Na2SiMoN4 (I-4)

Na2SiMoN4 was derived from Na2GeMoN4 (I-4) by replacing Ge by Si.

How was it computed?
Our DFT code relaxed the cell in HSE06, with our DFT code's soft PAW datasets, plane waves to 420 eV, Gaussian smearing of 0.02 eV. That geometry also served for mBJ+SOC (VASP). A copy was also relaxed with r2SCAN (our DFT code).

Computing times, on virtual CPUs of a shared AMD EPYC server
Method | k-points | One run
HSE06 (our DFT code) | 7×7×7 | 46 s on 4 CPUs
r2SCAN (our DFT code) | 7×7×7 | 45 s on 1 CPU
r2SCAN-L (VASP) | 7×7×7 | not given
mBJ+SOC (VASP) | 7×7×7 | not given
DD-RSH-CAM (VASP) | 4×4×4 | not given
RPA@r2SCAN (VASP) | n/a | not given
PBEsol+DMFT (w2dynamics) | 8×8×8 | not given
One run is the wall time to compute the 8-atom cell from scratch, at fixed geometry with those k-points, plus any analysis of its bands, orbitals and charges, which differs between methods. One run of DD-RSH-CAM (VASP) leaves out the run for its permittivity. The RPA's time for a cell covers about twenty starts of its program, on the primitive cell and several k-meshes, which count as one run. DMFT's k-points and times are for primitive cells, which can have fewer atoms, and one run covers its bands and all the iterations of its loop.

Where are the atoms?
The crystal is tetragonal (I-4). Its primitive cell in extended XYZ format, in Å:
8
Lattice="-2.5843 2.5843 4.0399 2.5843 -2.5843 4.0399 2.5843 2.5843 -4.0399" pbc="T T T"
N 1.241 -0.7 5.025
N 1.884 1.344 -0.985
N 1.344 3.285 0.985
N 0.7 1.241 3.055
Na 0 0 0
Na 2.584 0 2.02
Si 0 0 4.04
Mo 0 2.584 2.02

Na has 4 N at 2.48 to 2.51 Å; Si has 4 N at 1.73 Å; Mo has 4 N at 1.84 Å.

What does the calculation predict?
Band gap (eV): HSE06 gives 3.50, r2SCAN gives 2.61, mBJ+SOC gives 2.84
Formation energy (eV/atom): HSE06 gives −0.634, r2SCAN gives −0.784
Volume per atom (Å³): HSE06 gives 13.49, r2SCAN gives 13.48
Bulk modulus (GPa): HSE06 gives 84, r2SCAN gives 85
Harmonic-mean electron mass (m_e): HSE06 gives 1.656, r2SCAN gives 1.553, mBJ+SOC gives 1.524
Shear modulus (GPa): HSE06 gives 51, r2SCAN gives 49

In HSE06 the gap is indirect. Dynamical mean-field theory (PBEsol+DMFT in w2dynamics; U = 3.7 eV and J = 0.53 eV on Mo d; a static U of 6 eV on N p) describes the paramagnet at 600 K. Such results depend on U and J, and a gap is typically 0.6 eV off. The paramagnet is an insulator, whose states are 2% Mo d just below the gap and 60% just above. It has a gap of about 3.0 eV and no large unscreened d moment. The cohesive energies that follow leave out zero-point motion and spin-orbit coupling. Auxiliary-field quantum Monte Carlo (AFQMC, in our DFT code with VASP) gives a cohesive energy of 4.79 ± 0.08 eV/atom at the HSE06 geometry, while PBEsol gives 5.20, r2SCAN gives 4.71, Hartree-Fock gives 2.19 and the RPA on Hartree-Fock's orbitals gives 4.16.

What is known of its stability?
At 0 K, PBEsol in our DFT code finds no imaginary vibration at the zone centre. The RPA's numerical error is about 5 meV per atom in a crystal with a clear gap and 15 in one without, or at times three times that, so it doesn't resolve smaller differences. In RPA@r2SCAN (VASP), at the HSE06 geometry, this crystal's formation energy from the elements is −0.613 eV/atom.